CaMn2F10 (C2)

The starting structure is Materials Project mp-1412254.

Method
VASP relaxed the atoms and the lattice in PBE+U, with PBE PAW potentials (F, Ca_pv, Mn_pv), a 520 eV cutoff, Gaussian smearing of 0.05 eV, U = 3.9 eV on Mn d and 5×5×4 k-points along the computed cell's own vectors. r2SCAN was run once at that geometry, with no U, from the same starting spins. The spins are collinear and spin–orbit coupling is left out, so no moment has an orbital part. An atom's moment is the part within a sphere round it, so the atoms' moments needn't add up to the cell's. In a test, such moments on V to Ni lay typically 0.2 to 0.4 μB from measured ordered moments. In a test, a search of spin orders like the one below ended with antiparallel spins for three in four known antiferromagnets, and with parallel ones for seven in eight ferromagnets.

Computing times, on virtual CPUs of a shared Intel Xeon server
Method | k-points | Work | Runs | Total CPU time
PBE+U (VASP) | 5×5×4 | 1 cell of 13 atoms, relaxed | 5 | 4.7 h
r2SCAN (VASP) | 5×5×4 | 1 cell of 13 atoms, fixed geometry | 1 | 64 min
A total includes any relaxation, mostly from another method's geometry, and further runs for band edges, spin states, other properties or references, whose cells and meshes can differ.

A machine-learned potential finds that the relaxed structure, once disturbed, distorts and gains about 6 meV per atom or more. The PBE+U formation energy is against the pure elements, each relaxed by the same method but with no U on Mn. It includes the fitted corrections of Wang et al. (2021) that the Materials Project uses: −0.462 eV for each F and −1.668 eV for each Mn. In a test on known compounds, such values lay typically 0.05 eV per atom from measured enthalpies, and over 0.18 in one case of ten. It doesn't show whether the crystal is stable against other compounds.

Structure
The crystal is monoclinic (C2). Its 13-atom cell in POSCAR format:
CaMn2F10
1.0
4.4963 -3.2941 -0.0078
4.4963 3.2941 -0.0078
-3.1307 0 6.6974
F Ca Mn
10 1 2
Direct
0.9291 0.0709 0
0.0733 0.9267 0.5
0.8059 0.7579 0.1328
0.2421 0.1941 0.8672
0.251 0.7078 0.7705
0.2922 0.749 0.2295
0.7479 0.2903 0.7069
0.7097 0.2521 0.2931
0.7473 0.8045 0.6292
0.1955 0.2527 0.3708
0.4646 0.5354 0.5
0.0016 0.0039 0.7536
0.9961 0.9984 0.2464

Spin moments in μB, in the same order of atoms:
PBE+U: −0.03 −0.04 0.03 0.03 0.00 0.00 0.02 0.02 0.02 0.02 0.00 2.91 2.91
r2SCAN: 0.00 −0.02 0.08 0.08 0.03 0.03 0.04 0.04 0.04 0.04 0.00 2.75 2.75

Results
Property | Method and value
Net spin moment of the 13-atom cell | PBE+U gives 6.00 μB, r2SCAN gives 6.00 μB
Formation energy | PBE+U gives −2.876 eV/atom
Volume | PBE+U gives 15.25 Å³ per atom

In PBE+U the state given has parallel spins, and a gap at the computed k-points. Its spins started with sizes of 5 μB on Mn. The crystal was first relaxed from a start with parallel spins, and two other patterns of signs were then tried at that geometry. The first state is the one given. The nearest other had antiparallel spins that cancel, and lay within 1 meV per atom of Mn of it, above or below. So small a difference leaves the true order open. The relaxation kept the symmetry of the atoms and their starting spins. Any distortions of under 0.02 Å were then averaged out.